Relaxed structures: GeSb2Se2Te2

In GeSb2Se2Te2, every Sb atom was replaced by Sc or Bi. Each began in the structure of GeSb2Se2Te2, and the atoms and the lattice relaxed within its symmetry.

GeSb2Se2Te2 (Imm2), unstable to distortion according to a learned potential, relaxed in PBEsol (VASP):
{"group": "Imm2", "cell": {"a": 5.801, "b": 5.882, "c": 11.715}, "sites": [["Ge", "2a", 0, 0, 0.9898], ["Sb", "2a", 0, 0, 0.4733], ["Sb", "2b", 0, 0.5, 0.7432], ["Se", "2a", 0, 0, 0.2517], ["Se", "2b", 0, 0.5, 0.51], ["Te", "2a", 0, 0, 0.7597], ["Te", "2b", 0, 0.5, 0.0223]]}

GeSc2Se2Te2 (Imm2), relaxed in PBEsol (VASP):
{"group": "Imm2", "cell": {"a": 5.604, "b": 5.694, "c": 11.148}, "sites": [["Ge", "2a", 0, 0, 0.0127], ["Sc", "2a", 0, 0, 0.4877], ["Sc", "2b", 0, 0.5, 0.7419], ["Se", "2a", 0, 0, 0.2538], ["Se", "2b", 0, 0.5, 0.5032], ["Te", "2a", 0, 0, 0.747], ["Te", "2b", 0, 0.5, 0.0037]]}

GeBi2Se2Te2 (Imm2), unstable to distortion according to a learned potential, relaxed in PBEsol (VASP):
{"group": "Imm2", "cell": {"a": 5.911, "b": 5.988, "c": 11.897}, "sites": [["Bi", "2a", 0, 0, 0.4723], ["Bi", "2b", 0, 0.5, 0.7433], ["Ge", "2a", 0, 0, 0.9921], ["Se", "2a", 0, 0, 0.2463], ["Se", "2b", 0, 0.5, 0.5062], ["Te", "2a", 0, 0, 0.7649], ["Te", "2b", 0, 0.5, 0.0249]]}
